Computed properties of Ga3SbNAs3 (Pmm2)

This crystal was built from Ga3AlNP3 (Pmm2; itself made from GaP by substitution) by replacing P by As, then replacing Al by Sb.

Structure relaxed by r2SCAN in our DFT code. Relaxed separately: the hybrid HSE06 (our DFT code), PBEsol (our DFT code) and the machine-learned potential PET-OMat-S.

Computing times, on virtual CPUs of a shared AMD EPYC server
Method | k-points | One run
r2SCAN (our DFT code) | 11×11×4 | 3.1 min on 1 CPU
PBEsol (our DFT code) | 11×11×4 | 1.8 min on 1 CPU
MS-PBEl (VASP) | 11×11×4 | not given
r2SCAN+SOC (our DFT code) | 11×11×4 | 1.7 min on 4 CPUs
HSE06 (our DFT code) | 10×10×4 | 2 min on 12 CPUs
HISS (our DFT code) | 10×10×4 | 96 s on 8 CPUs
PET-OMat-S | n/a | under 1 s on 1 CPU
One run is the wall time to compute the 8-atom cell from scratch, at fixed geometry with those k-points, plus any analysis of its bands, orbitals and charges, which differs between methods.

A machine-learned potential finds that this structure, once disturbed, distorts and gains at least 67 meV per atom. HSE06 tends to make a metal's bands too wide and its moments too large, so a GGA is often nearer to measurement. The density of states is a broadened average over interpolated bands, and can be 20% or more from the value at the Fermi level itself.

Formation energy (eV/atom): r2SCAN gives 0.020, HSE06 gives 0.064, PBEsol gives 0.075, PET-OMat-S gives 0.056
Volume per atom (Å³): r2SCAN gives 21.45, HSE06 gives 21.50, PBEsol gives 21.20, PET-OMat-S gives 22.21
Density of states at E_F (states/eV per atom): r2SCAN gives 0.39, HSE06 gives 0.26, PBEsol gives 0.46
Highest phonon at Γ (cm⁻¹): r2SCAN gives 415, PBEsol gives 400, PET-OMat-S gives 399

It has no band gap in r2SCAN. It has none in HSE06 or HISS either.

At 0 K, r2SCAN finds it unstable, with imaginary vibration at the zone centre (down to 40i cm⁻¹).

The crystal is orthorhombic (Pmm2). Its primitive cell in JSON:
{"lattice_angstrom": [[3.8369, 0.0, 0.0], [0.0, 3.8352, 0.0], [0.0, 0.0, 11.6624]], "species": ["N", "Sb", "As", "As", "As", "Ga", "Ga", "Ga"], "fractional": [[0.5, 0.0, 0.3853], [0.0, 0.0, 0.0132], [0.0, 0.5, 0.5902], [0.5, 0.0, 0.8414], [0.0, 0.5, 0.1815], [0.5, 0.5, 0.3104], [0.0, 0.0, 0.4629], [0.5, 0.5, 0.715]]}